Cubic TiPtCuAl from first principles

TiPtCuAl was derived from TiRuCuAl (F-43m; itself made from TiCu2Al by substitution) by replacing Ru by Pt.

How was it computed?
We optimised the atoms and lattice with plane-wave PBEsol in VASP, keeping the symmetry. For comparison we relaxed it with the machine-learned potential PET-OMAD-S and LAK (VASP).

Computing times, on virtual CPUs of a shared Intel Xeon server
Method | k-points | One run
PBEsol (VASP) | 10×10×10 | 29 s on 1 CPU
LAK (VASP) | 10×10×10 | 2.8 min on 1 CPU
PET-OMAD-S | n/a | under 1 s on 1 CPU
One run is the wall time to compute the 4-atom cell from scratch, at fixed geometry with those k-points, plus any analysis of its bands, orbitals and charges, which differs between methods.

The thermal expansion is from quasi-harmonic theory to first order, for the perfect crystal. Against 85 measured crystals, PBEsol's mean coefficient was typically 8% off in insulators and 12% in metals, mostly too low, and one time in ten a quarter off or more. The phonons were computed in supercells, with k-meshes of their own and a smearing of 0.3 eV. The learned potential's expansion is only a rough guide: typically 10% off PBEsol's, and at times a third or more. A metal's electrons add a small part, which the learned potential leaves out. The heat capacity is that of harmonic phonons and any free electrons at the static lattice, with the work of expansion. Against 97 measured crystals, PBEsol's heat capacity was typically 1.5% off, and one time in ten 5% or more.

Where are the atoms?
The crystal is cubic (F-43m). Its primitive cell in POSCAR format:
TiPtCuAl
1.0
0 3.0438 3.0438
3.0438 0 3.0438
3.0438 3.0438 0
Al Ti Cu Pt
1 1 1 1
Direct
0 0 0
0.5 0.5 0.5
0.75 0.75 0.75
0.25 0.25 0.25

What is known of its stability?
At 0 K, PBEsol finds no imaginary vibration at the zone centre.

What does the calculation predict?
Property | PBEsol | PET-OMAD-S | LAK
Formation energy (eV/atom) | −0.726 | −0.704 | −0.772
Volume per atom (Å³) | 14.10 | 14.11 | 14.63
Mean linear thermal expansion coefficient at 300 K (10⁻⁶/K) | 12.1 | 16.1 | n/a
Heat capacity at constant pressure at 300 K (J/(K·mol of atoms)) | 24.0 | 24.2 | n/a

It has no band gap in PBEsol.